Relaxed structures: IrN2

In IrN2, one Ir atom in 12 was replaced by Ru or Pt. All runs used one cell of 36 atoms, in which the atoms and the lattice relaxed.

IrN2 (P21/c), relaxed in r2SCAN:
{"group": "P2_1/c", "cell": {"a": 4.837, "b": 4.899, "c": 4.877, "beta": 108.02}, "sites": [["Ir", "4e", 0.2673, 0.5004, 0.2797], ["N", "4e", 0.1751, 0.0869, 0.3415], ["N", "4e", 0.315, 0.5977, 0.7001]]}
